Computed properties of Ba4Ru4As3PF4 (I4mm)

Ba4Ru4As3PF4 was modelled from BaRuPF (P4/nmm) by replacing 75% of the P by As in an ordered pattern.

r2SCAN: meta-GGA DFT (VASP), gave the structure
PBEsol: plane-wave DFT (GPAW), relaxed for itself
PET-MAD-S 1.6: machine-learned potential, relaxed for itself

Computing times, on virtual CPUs of a shared Intel Xeon server
Method | k-points | One run
r2SCAN (VASP) | 5×5×5 | not given
r2SCAN (GPAW) | 5×5×5 | 40 min on 8 CPUs
PBEsol (GPAW) | 5×5×5 | 4.9 min on 8 CPUs
PET-MAD-S 1.6 | n/a | under 1 s on 1 CPU
One run is the wall time to compute the 16-atom cell from scratch, at fixed geometry with those k-points, plus any analysis of its bands, orbitals and charges, which differs between methods.

The formation energy's elemental references include orthorhombic P.

The crystal is tetragonal (I4mm). Its primitive cell in extended XYZ format, in Å:
16
Lattice="-4.175 0 -4.175 -4.175 0 4.175 4.175 9.3164 0" pbc="T T T"
F -0.007 4.662 0
F -4.168 4.662 0
F -2.088 4.662 2.08
F -2.088 4.662 -2.08
As 2.087 8.079 0
As -4.175 1.233 2.087
As -4.175 1.233 -2.087
P -2.087 8.205 0
Ru -4.133 9.283 0
Ru -0.042 9.283 0
Ru -2.087 9.283 -2.046
Ru -2.087 9.283 2.046
Ba -6.262 3.094 0
Ba -2.088 3.054 0
Ba 0 6.243 -2.087
Ba 0 6.243 2.087

Ba has 4 F at 2.62 to 2.63 Å.

At 0 K, PET-MAD-S 1.6 finds no imaginary vibration in a supercell of 64 atoms.

Formation energy (eV/atom): r2SCAN gives −2.142, PBEsol gives −1.909, PET-MAD-S 1.6 gives −2.145
Volume per atom (Å³): r2SCAN gives 20.30, PBEsol gives 19.89, PET-MAD-S 1.6 gives 20.37
Bulk modulus (GPa): PET-MAD-S 1.6 gives 69

It has no band gap in r2SCAN.